Relaxed structures: HfO2

The amount of Ag in HfO2 was varied, by putting it in place of one Hf atom in cells of 24 and 12 atoms. In each cell the atoms and the lattice relaxed.

Ag substituting for Hf in HfO2 (Pnma), 12.5% Ag, spin-polarized, relaxed in r2SCAN:
24
Lattice="-5.6108 3.3283 0.0623 5.6108 3.3283 -0.0623 0.0733 -3.3283 -6.461" pbc="T T T"
O 0.816 -0.81 -5.953
O 0.816 2.474 -5.953
Hf -1.33 -0.832 -5.74
Hf -1.33 2.496 -5.74
O 2.77 0.832 -5.446
O -2.953 0.832 -5.285
O -0.177 0.832 -4.424
O -0.147 4.16 -4.312
Hf 1.531 -0.897 -3.967
Hf 1.531 2.561 -3.967
O -1.974 2.509 -3.664
O 3.637 2.483 -3.726
O 1.998 0.832 -2.827
O -3.653 0.832 -2.679
Ag -0.979 0.832 -2.623
Hf -1.435 4.16 -2.508
O 0.24 -0.91 -2.222
O 0.24 2.574 -2.222
O 2.83 2.386 -0.956
O -2.78 2.606 -0.894
Hf 1.394 0.832 -0.694
Hf 1.453 4.16 -0.718
O -0.829 0.832 -0.51
O -0.788 4.16 -0.502

Ag substituting for Hf in HfO2 (Pnma), 12.5% Ag, spin-polarized, relaxed in PBEsol:
24
Lattice="-5.5902 3.304 0.0605 5.5902 3.304 -0.0605 0.0711 -3.304 -6.451" pbc="T T T"
O 0.813 -0.807 -5.955
O 0.813 2.459 -5.955
Hf -1.326 -0.825 -5.718
Hf -1.326 2.477 -5.718
O 2.744 0.826 -5.422
O -2.94 0.826 -5.278
O -0.173 0.826 -4.417
O -0.154 4.13 -4.318
Hf 1.521 -0.884 -3.976
Hf 1.521 2.536 -3.976
O -1.966 2.49 -3.651
O 3.624 2.466 -3.711
O 1.98 0.826 -2.817
O -3.629 0.826 -2.69
Ag -0.97 0.826 -2.608
Hf -1.44 4.13 -2.477
O 0.246 -0.929 -2.215
O 0.246 2.581 -2.215
O 2.828 2.366 -0.959
O -2.762 2.59 -0.899
Hf 1.38 0.826 -0.703
Hf 1.439 4.13 -0.737
O -0.835 0.826 -0.512
O -0.784 4.13 -0.485

Ag substituting for Hf in HfO2 (Pnma), 12.5% Ag, spin-polarized, relaxed in HSE06:
24
Lattice="-5.6184 3.337 0.0585 5.6184 3.337 -0.0585 0.0693 -3.337 -6.439" pbc="T T T"
O 0.811 -0.812 -5.926
O 0.811 2.481 -5.926
Hf -1.334 -0.838 -5.728
Hf -1.334 2.506 -5.728
O 2.786 0.834 -5.426
O -2.971 0.834 -5.258
O -0.185 0.834 -4.405
O -0.158 4.171 -4.295
Hf 1.544 -0.907 -3.947
Hf 1.544 2.576 -3.947
O 3.644 2.507 -3.707
O -1.975 2.499 -3.648
O 2.016 0.834 -2.826
O -3.708 0.834 -2.651
Ag -0.966 0.834 -2.628
Hf -1.441 4.171 -2.528
O 0.228 -0.86 -2.227
O 0.228 2.528 -2.227
O 2.826 2.389 -0.941
O -2.793 2.616 -0.883
Hf 1.398 0.834 -0.686
Hf 1.474 4.171 -0.684
O -0.834 0.834 -0.527
O -0.779 4.171 -0.52

Ag substituting for Hf in HfO2 (Pnma), 25% Ag, relaxed in r2SCAN:
12
Lattice="0 -3.3409 0 -5.822 0 0.1911 0.2193 0 -6.3727" pbc="T T T"
Hf -1.261 -0.835 -5.65
O -4.887 -0.835 -5.65
O -2.916 -2.506 -5.099
O -0.244 -2.506 -4.47
Hf -4.003 -0.835 -3.747
O -1.919 -0.835 -3.462
O -3.782 -2.506 -2.61
Ag -0.929 -2.506 -2.619
O -5.447 -0.835 -2.064
O -3.023 -0.835 -0.679
Hf -4.318 -2.506 -0.512
O -0.888 -2.506 -0.529

Ag substituting for Hf in HfO2 (Pnma), 25% Ag, relaxed in PBEsol:
12
Lattice="0 -3.3196 0 -5.7752 0 0.1887 0.2146 0 -6.3802" pbc="T T T"
O -4.852 -0.83 -5.671
Hf -1.257 -0.83 -5.649
O -2.891 -2.49 -5.102
O -0.218 -2.49 -4.473
Hf -3.993 -0.83 -3.766
O -1.907 -0.83 -3.465
O -3.749 -2.49 -2.614
Ag -0.927 -2.49 -2.617
O -5.402 -0.83 -2.061
O -2.997 -0.83 -0.681
Hf -4.295 -2.49 -0.525
O -0.877 -2.49 -0.527

Ag substituting for Hf in HfO2 (Pnma), 25% Ag, relaxed in HSE06:
12
Lattice="0 -3.3549 0 -5.9284 0 0.1998 0.2359 0 -6.2759" pbc="T T T"
Hf -1.271 -0.839 -5.578
O -4.97 -0.839 -5.532
O -2.983 -2.516 -4.985
O -0.337 -2.516 -4.431
Hf -3.993 -0.839 -3.668
O -1.916 -0.839 -3.369
Ag -0.893 -2.516 -2.604
O -3.86 -2.516 -2.548
O -5.537 -0.839 -2.074
O -0.912 -2.516 -0.565
O -3.095 -0.839 -0.637
Hf -4.387 -2.516 -0.467
